Relaxed structures: Sc2InGaO6

In Sc2InGaO6, a fraction x of the Sc atoms was replaced by Al. Every composition used one cell of 10 atoms with 2 of these sites, and the atoms and the lattice relaxed.

Sc2InGaO6 (R3), relaxed in rVV10 (VASP):
{"group": "R3", "cell": {"a": 5.364, "c": 14.372}, "sites": [["Ga", "3a", 0, 0, 0.3544], ["In", "3a", 0, 0, 0.8606], ["O", "9b", 0.0123, 0.2954, 0.2516], ["O", "9b", 0.0271, 0.6785, 0.4137], ["Sc", "3a", 0, 0, 0.1426], ["Sc", "3a", 0, 0, 0.6464]]}

ScAlInGaO6 (R3), relaxed in PBEsol (our DFT code):
{"group": "R3", "cell": {"a": 5.122, "c": 13.94}, "sites": [["Al", "3a", 0, 0, 0.6536], ["Ga", "3a", 0, 0, 0.3513], ["In", "3a", 0, 0, 0.866], ["O", "9b", 0.0113, 0.3873, 0.9197], ["O", "9b", 0.0362, 0.6721, 0.4092], ["Sc", "3a", 0, 0, 0.1422]]}

ScAlInGaO6 (R3), relaxed in rVV10 (VASP):
{"group": "R3", "cell": {"a": 5.2, "c": 14.133}, "sites": [["Al", "3a", 0, 0, 0.6529], ["Ga", "3a", 0, 0, 0.3526], ["In", "3a", 0, 0, 0.8668], ["O", "9b", 0.0093, 0.3874, 0.9196], ["O", "9b", 0.0356, 0.6694, 0.4088], ["Sc", "3a", 0, 0, 0.1424]]}

ScAlInGaO6 (R3), relaxed in r2SCAN (our DFT code):
{"group": "R3", "cell": {"a": 5.119, "c": 13.958}, "sites": [["Al", "3a", 0, 0, 0.3466], ["Ga", "3a", 0, 0, 0.6491], ["In", "3a", 0, 0, 0.1347], ["O", "9b", 0.0073, 0.704, 0.2574], ["O", "9b", 0.0525, 0.3441, 0.4131], ["Sc", "3a", 0, 0, 0.858]]}

ScAlInGaO6 (R3), relaxed in PBE (CP2K):
{"group": "R3", "cell": {"a": 5.188, "c": 14.113}, "sites": [["Al", "3a", 0, 0, 0.6534], ["Ga", "3a", 0, 0, 0.352], ["In", "3a", 0, 0, 0.8672], ["O", "9b", 0.0101, 0.3887, 0.9197], ["O", "9b", 0.0352, 0.6691, 0.4088], ["Sc", "3a", 0, 0, 0.1419]]}

Al2InGaO6 (R3), relaxed in rVV10 (VASP):
{"group": "R3", "cell": {"a": 5.09, "c": 13.5}, "sites": [["Al", "3a", 0, 0, 0.3493], ["Al", "3a", 0, 0, 0.8531], ["Ga", "3a", 0, 0, 0.6413], ["In", "3a", 0, 0, 0.1303], ["O", "9b", 0.0371, 0.694, 0.923], ["O", "9b", 0.0709, 0.3512, 0.419]]}
